Relaxed structures: NbO2

Biaxial strain was applied to NbO2 in the (001) plane. Positive strain is tensile. The atoms and the rest of the lattice relaxed, so that the only stress is the imposed one.

NbO2 (I41/a), -1.5% biaxial strain in the (001) plane, relaxed in PBEsol (VASP):
{"group": "I4_1/a", "origin": 2, "cell": {"a": 9.457, "c": 6.068}, "sites": [["Nb", "16f", 0.0138, 0.496, 0.2753], ["O", "16f", 0.1022, 0.0959, 0.0128], ["O", "16f", 0.1068, 0.1168, 0.4776]]}

NbO2 (I41/a), -0.75% biaxial strain in the (001) plane, relaxed in PBEsol (VASP):
{"group": "I4_1/a", "origin": 2, "cell": {"a": 9.529, "c": 6.028}, "sites": [["Nb", "16f", 0.0131, 0.0045, 0.2751], ["O", "16f", 0.1027, 0.4033, 0.0124], ["O", "16f", 0.1071, 0.3835, 0.4788]]}

NbO2 (I41/a), +0.75% biaxial strain in the (001) plane, relaxed in PBEsol (VASP):
{"group": "I4_1/a", "origin": 2, "cell": {"a": 9.673, "c": 5.952}, "sites": [["Nb", "16f", 0.0118, 0.0055, 0.2743], ["O", "16f", 0.1037, 0.4017, 0.0114], ["O", "16f", 0.1077, 0.3844, 0.4815]]}

NbO2 (I41/a), +1.5% biaxial strain in the (001) plane, relaxed in PBEsol (VASP):
{"group": "I4_1/a", "origin": 2, "cell": {"a": 9.745, "c": 5.914}, "sites": [["Nb", "16f", 0.0112, 0.0059, 0.2738], ["O", "16f", 0.1042, 0.4009, 0.0111], ["O", "16f", 0.1079, 0.3848, 0.4828]]}

NbO2 (I41/a), +1.5% biaxial strain in the (001) plane, other dimensions held, relaxed in PBEsol (VASP):
{"group": "I4_1/a", "origin": 2, "cell": {"a": 9.745, "c": 5.989}, "sites": [["Nb", "16f", 0.0113, 0.4938, 0.275], ["O", "16f", 0.1038, 0.0991, 0.0105], ["O", "16f", 0.108, 0.1147, 0.4831]]}
